Relaxed structures: NaLiS2

A uniaxial stress strained NaLiS2 along [1-100]. Positive strain is tensile. Indices refer to the conventional cell of the ordered crystal (P63/mmc). The atoms and the rest of the lattice relaxed, so that the only stress is the imposed one.

NaLiS2 (P63/mmc), -1.6% uniaxial strain along [1-100], relaxed in PBEsol (Quantum ESPRESSO):
{"group": "Cmcm", "cell": {"a": 4.162, "b": 7.041, "c": 10.341}, "sites": [["Li", "4c", 0, 0.3288, 0.75], ["Na", "4a", 0, 0, 0], ["S", "8f", 0, 0.3372, 0.1471]]}

NaLiS2 (P63/mmc), -0.8% uniaxial strain along [1-100], relaxed in PBEsol (Quantum ESPRESSO):
{"group": "Cmcm", "cell": {"a": 4.147, "b": 7.098, "c": 10.331}, "sites": [["Li", "4c", 0, 0.3311, 0.75], ["Na", "4a", 0, 0, 0], ["S", "8f", 0, 0.3352, 0.1469]]}

NaLiS2 (P63/mmc), +0.8% uniaxial strain along [1-100], relaxed in PBEsol (Quantum ESPRESSO):
{"group": "Cmcm", "cell": {"a": 4.119, "b": 7.212, "c": 10.307}, "sites": [["Li", "4c", 0, 0.3351, 0.25], ["Na", "4a", 0, 0, 0], ["S", "8f", 0, 0.3316, 0.6467]]}

NaLiS2 (P63/mmc), +1.6% uniaxial strain along [1-100], relaxed in PBEsol (Quantum ESPRESSO):
{"group": "Cmcm", "cell": {"a": 4.106, "b": 7.27, "c": 10.294}, "sites": [["Li", "4c", 0, 0.3367, 0.25], ["Na", "4a", 0, 0, 0], ["S", "8f", 0, 0.3299, 0.6465]]}

NaLiS2 (P63/mmc), +1.6% uniaxial strain along [1-100], other dimensions held, relaxed in PBEsol (Quantum ESPRESSO):
{"group": "Cmcm", "cell": {"a": 4.131, "b": 7.27, "c": 10.317}, "sites": [["Li", "4c", 0, 0.3357, 0.25], ["Na", "4a", 0, 0, 0], ["S", "8f", 0, 0.3309, 0.6467]]}
